Relaxed structures: LaAlO3

One point defect at a time was put into LaAlO3: Al vacancy; La-on-Al antisite; La vacancy. The perfect cell has 40 atoms. Its lattice was held, and the atoms relaxed.

A neutral La-on-Al antisite in LaAlO3 (I4/mcm), 40-atom cell, relaxed in PBE (VASP):
{"group": "I4/m", "cell": {"a": 7.619, "c": 15.343}, "sites": [["Al", "2b", 0, 0, 0.5], ["Al", "4c", 0, 0.5, 0], ["Al", "4d", 0, 0.5, 0.25], ["Al", "4e", 0, 0, 0.2566], ["La", "2a", 0, 0, 0], ["La", "16i", 0.2444, 0.7545, 0.371], ["O", "4e", 0, 0, 0.142], ["O", "4e", 0, 0, 0.377], ["O", "8g", 0, 0.5, 0.1265], ["O", "8h", 0.0612, 0.7547, 0.5], ["O", "8h", 0.069, 0.7192, 0], ["O", "16i", 0.0247, 0.2511, 0.255]]}
